Relaxed structures: HfZr6In

One point defect at a time was put into HfZr6In: Zr vacancy (next to 4 In and 8 Zr); Hf interstitial. The perfect cell has 32 atoms. Its lattice was held, and the atoms relaxed.

A neutral Zr vacancy (next to 4 In and 8 Zr) in HfZr6In (P4/mmm), 32-atom cell, relaxed in r2SCAN:
{"group": "I4/mmm", "cell": {"a": 8.951, "c": 18.254}, "sites": [["Hf", "8f", 0.25, 0.25, 0.25], ["In", "8h", 0.2496, 0.2496, 0], ["Zr", "2a", 0, 0, 0], ["Zr", "4c", 0, 0.5, 0], ["Zr", "4d", 0, 0.5, 0.25], ["Zr", "4e", 0, 0, 0.2512], ["Zr", "16n", 0, 0.2488, 0.3752], ["Zr", "16n", 0, 0.2528, 0.1253]]}

A neutral Zr vacancy (next to 4 In and 8 Zr) in HfZr6In (P4/mmm), 32-atom cell, relaxed in PBEsol:
{"group": "I4/mmm", "cell": {"a": 8.831, "c": 17.993}, "sites": [["Hf", "8f", 0.25, 0.25, 0.25], ["In", "8h", 0.2496, 0.2496, 0.5], ["Zr", "2a", 0, 0, 0], ["Zr", "4c", 0, 0.5, 0], ["Zr", "4d", 0, 0.5, 0.25], ["Zr", "4e", 0, 0, 0.2508], ["Zr", "16n", 0, 0.2476, 0.3753], ["Zr", "16n", 0, 0.2529, 0.1256]]}

A neutral Hf interstitial in HfZr6In (P4/mmm), 32-atom cell, relaxed in r2SCAN:
{"group": "I4mm", "cell": {"a": 8.951, "c": 18.254}, "sites": [["Hf", "2a", 0, 0, 0.3225], ["Hf", "8c", 0.2347, 0.2347, 0.2546], ["In", "8c", 0.2496, 0.2496, 0.504], ["Zr", "2a", 0, 0, 0.0075], ["Zr", "2a", 0, 0, 0.1761], ["Zr", "2a", 0, 0, 0.4976], ["Zr", "2a", 0, 0, 0.7557], ["Zr", "4b", 0, 0.5, 0.0057], ["Zr", "4b", 0, 0.5, 0.2525], ["Zr", "8d", 0, 0.2425, 0.6328], ["Zr", "8d", 0, 0.2454, 0.8757], ["Zr", "8d", 0, 0.2719, 0.1202], ["Zr", "8d", 0, 0.2727, 0.3874]]}

A neutral Hf interstitial in HfZr6In (P4/mmm), 32-atom cell, relaxed in PBEsol:
{"group": "I4mm", "cell": {"a": 8.831, "c": 17.993}, "sites": [["Hf", "2a", 0, 0, 0.324], ["Hf", "8c", 0.2323, 0.2323, 0.2545], ["In", "8c", 0.2497, 0.2497, 0.5039], ["Zr", "2a", 0, 0, 0.0071], ["Zr", "2a", 0, 0, 0.1775], ["Zr", "2a", 0, 0, 0.4984], ["Zr", "2a", 0, 0, 0.7552], ["Zr", "4b", 0, 0.5, 0.0052], ["Zr", "4b", 0, 0.5, 0.2529], ["Zr", "8d", 0, 0.2413, 0.6325], ["Zr", "8d", 0, 0.2434, 0.8756], ["Zr", "8d", 0, 0.2737, 0.12], ["Zr", "8d", 0, 0.2751, 0.3876]]}
